Relaxed structures: Ag12Sn3Sb

In Ag12Sn3Sb, every Ag atom was replaced by Ni, Cu or Au. Each began in the structure of Ag12Sn3Sb, and the atoms and the lattice relaxed within its symmetry.

Cu12Sn3Sb (Pmm2), relaxed in PBEsol (VASP):
{"group": "Pmm2", "cell": {"a": 4.256, "b": 5.413, "c": 9.676}, "sites": [["Cu", "1b", 0, 0.5, 0.1499], ["Cu", "1b", 0, 0.5, 0.6479], ["Cu", "1c", 0.5, 0, 0.3495], ["Cu", "1c", 0.5, 0, 0.8561], ["Cu", "2g", 0, 0.2484, 0.4208], ["Cu", "2g", 0, 0.2499, 0.9253], ["Cu", "2h", 0.5, 0.2531, 0.0782], ["Cu", "2h", 0.5, 0.2547, 0.5743], ["Sb", "1a", 0, 0, 0.6723], ["Sn", "1a", 0, 0, 0.1726], ["Sn", "1d", 0.5, 0.5, 0.326], ["Sn", "1d", 0.5, 0.5, 0.8284]]}

Au12Sn3Sb (Pmm2), unstable to distortion according to a learned potential, relaxed in r2SCAN (VASP):
{"group": "Pmm2", "cell": {"a": 5.239, "b": 5.971, "c": 9.906}, "sites": [["Au", "1b", 0, 0.5, 0.1791], ["Au", "1b", 0, 0.5, 0.6775], ["Au", "1c", 0.5, 0, 0.3219], ["Au", "1c", 0.5, 0, 0.8238], ["Au", "2g", 0, 0.2539, 0.426], ["Au", "2g", 0, 0.2551, 0.93], ["Au", "2h", 0.5, 0.2472, 0.0724], ["Au", "2h", 0.5, 0.2474, 0.5718], ["Sb", "1a", 0, 0, 0.6717], ["Sn", "1a", 0, 0, 0.1731], ["Sn", "1d", 0.5, 0.5, 0.3261], ["Sn", "1d", 0.5, 0.5, 0.8266]]}

Cu12Sn3Sb (Pmm2), held on the lattice of Ag12Sn3Sb, relaxed in PBEsol (VASP):
{"group": "Pmm2", "cell": {"a": 4.752, "b": 5.973, "c": 10.293}, "sites": [["Cu", "1b", 0, 0.5, 0.1225], ["Cu", "1b", 0, 0.5, 0.6131], ["Cu", "1c", 0.5, 0, 0.3762], ["Cu", "1c", 0.5, 0, 0.8905], ["Cu", "2g", 0, 0.2172, 0.4292], ["Cu", "2g", 0, 0.2177, 0.9377], ["Cu", "2h", 0.5, 0.2833, 0.563], ["Cu", "2h", 0.5, 0.2848, 0.0701], ["Sb", "1a", 0, 0, 0.674], ["Sn", "1a", 0, 0, 0.1786], ["Sn", "1d", 0.5, 0.5, 0.3213], ["Sn", "1d", 0.5, 0.5, 0.8239]]}
